Relaxed structures: AsTe

In AsTe, every As atom was replaced by P or Sb. Each began in the structure of AsTe, and the atoms and the lattice relaxed within its symmetry.

AsTe (I4/mmm), relaxed in PBEsol (ABINIT):
{"group": "I4/mmm", "cell": {"a": 5.869, "c": 6.145}, "sites": [["As", "4e", 0, 0, 0.2024], ["Te", "4d", 0, 0.5, 0.25]]}

AsTe (I4/mmm), relaxed in rVV10 (our DFT code):
{"group": "I4/mmm", "cell": {"a": 6.04, "c": 6.341}, "sites": [["As", "4e", 0, 0, 0.1979], ["Te", "4d", 0, 0.5, 0.25]]}

AsTe (I4/mmm), relaxed in r2SCAN (our DFT code):
{"group": "I4/mmm", "cell": {"a": 5.932, "c": 6.249}, "sites": [["As", "4e", 0, 0, 0.1967], ["Te", "4d", 0, 0.5, 0.25]]}

AsTe (I4/mmm), relaxed in r2SCAN-L (VASP):
{"group": "I4/mmm", "cell": {"a": 5.953, "c": 6.269}, "sites": [["As", "4e", 0, 0, 0.1965], ["Te", "4d", 0, 0.5, 0.25]]}

AsTe (I4/mmm), relaxed in HSEsol (our DFT code):
{"group": "I4/mmm", "cell": {"a": 5.898, "c": 6.012}, "sites": [["As", "4e", 0, 0, 0.2016], ["Te", "4d", 0, 0.5, 0.25]]}

AsTe (I4/mmm), relaxed in HSE06 (our DFT code):
{"group": "I4/mmm", "cell": {"a": 5.954, "c": 6.079}, "sites": [["As", "4e", 0, 0, 0.1994], ["Te", "4d", 0, 0.5, 0.25]]}

AsTe (I4/mmm), relaxed in LDA (CP2K):
{"group": "I4/mmm", "cell": {"a": 5.846, "c": 6.152}, "sites": [["As", "4e", 0, 0, 0.2023], ["Te", "4d", 0, 0.5, 0.25]]}

PTe (I4/mmm), relaxed in PBEsol (ABINIT):
{"group": "I4/mmm", "cell": {"a": 5.659, "c": 6.125}, "sites": [["P", "4e", 0, 0, 0.1829], ["Te", "4d", 0, 0.5, 0.25]]}

PTe (I4/mmm), relaxed in rVV10 (our DFT code):
{"group": "I4/mmm", "cell": {"a": 5.833, "c": 6.293}, "sites": [["P", "4e", 0, 0, 0.1779], ["Te", "4d", 0, 0.5, 0.25]]}

PTe (I4/mmm), relaxed in r2SCAN (our DFT code):
{"group": "I4/mmm", "cell": {"a": 5.732, "c": 6.19}, "sites": [["P", "4e", 0, 0, 0.1792], ["Te", "4d", 0, 0.5, 0.25]]}

PTe (I4/mmm), relaxed in r2SCAN-L (VASP):
{"group": "I4/mmm", "cell": {"a": 5.745, "c": 6.208}, "sites": [["P", "4e", 0, 0, 0.1778], ["Te", "4d", 0, 0.5, 0.25]]}

PTe (I4/mmm), relaxed in HSEsol (our DFT code):
{"group": "I4/mmm", "cell": {"a": 5.701, "c": 5.959}, "sites": [["P", "4e", 0, 0, 0.1838], ["Te", "4d", 0, 0.5, 0.25]]}

PTe (I4/mmm), relaxed in HSE06 (our DFT code):
{"group": "I4/mmm", "cell": {"a": 5.75, "c": 6.021}, "sites": [["P", "4e", 0, 0, 0.1818], ["Te", "4d", 0, 0.5, 0.25]]}

PTe (I4/mmm), relaxed in LDA (CP2K):
{"group": "I4/mmm", "cell": {"a": 5.659, "c": 6.131}, "sites": [["P", "4e", 0, 0, 0.1817], ["Te", "4d", 0, 0.5, 0.25]]}

SbTe (I4/mmm), unstable to distortion according to a learned potential, relaxed in PBEsol (ABINIT):
{"group": "I4/mmm", "cell": {"a": 6.236, "c": 6.279}, "sites": [["Sb", "4e", 0, 0, 0.2322], ["Te", "4d", 0, 0.5, 0.25]]}

SbTe (I4/mmm), unstable to distortion according to a learned potential, relaxed in rVV10 (our DFT code):
{"group": "I4/mmm", "cell": {"a": 6.403, "c": 6.524}, "sites": [["Sb", "4e", 0, 0, 0.2235], ["Te", "4d", 0, 0.5, 0.25]]}

SbTe (I4/mmm), unstable to distortion according to a learned potential, relaxed in r2SCAN (our DFT code):
{"group": "I4/mmm", "cell": {"a": 6.301, "c": 6.446}, "sites": [["Sb", "4e", 0, 0, 0.2222], ["Te", "4d", 0, 0.5, 0.25]]}

SbTe (I4/mmm), unstable to distortion according to a learned potential, relaxed in r2SCAN-L (VASP):
{"group": "I4/mmm", "cell": {"a": 6.309, "c": 6.473}, "sites": [["Sb", "4e", 0, 0, 0.2209], ["Te", "4d", 0, 0.5, 0.25]]}

SbTe (I4/mmm), unstable to distortion according to a learned potential, relaxed in HSEsol (our DFT code):
{"group": "I4/mmm", "cell": {"a": 6.238, "c": 6.234}, "sites": [["Sb", "4e", 0, 0, 0.2277], ["Te", "4d", 0, 0.5, 0.25]]}

SbTe (I4/mmm), unstable to distortion according to a learned potential, relaxed in HSE06 (our DFT code):
{"group": "I4/mmm", "cell": {"a": 6.283, "c": 6.344}, "sites": [["Sb", "4e", 0, 0, 0.2244], ["Te", "4d", 0, 0.5, 0.25]]}

SbTe (I4/mmm), unstable to distortion according to a learned potential, relaxed in LDA (CP2K):
{"group": "I4/mmm", "cell": {"a": 6.232, "c": 6.295}, "sites": [["Sb", "4e", 0, 0, 0.2289], ["Te", "4d", 0, 0.5, 0.25]]}
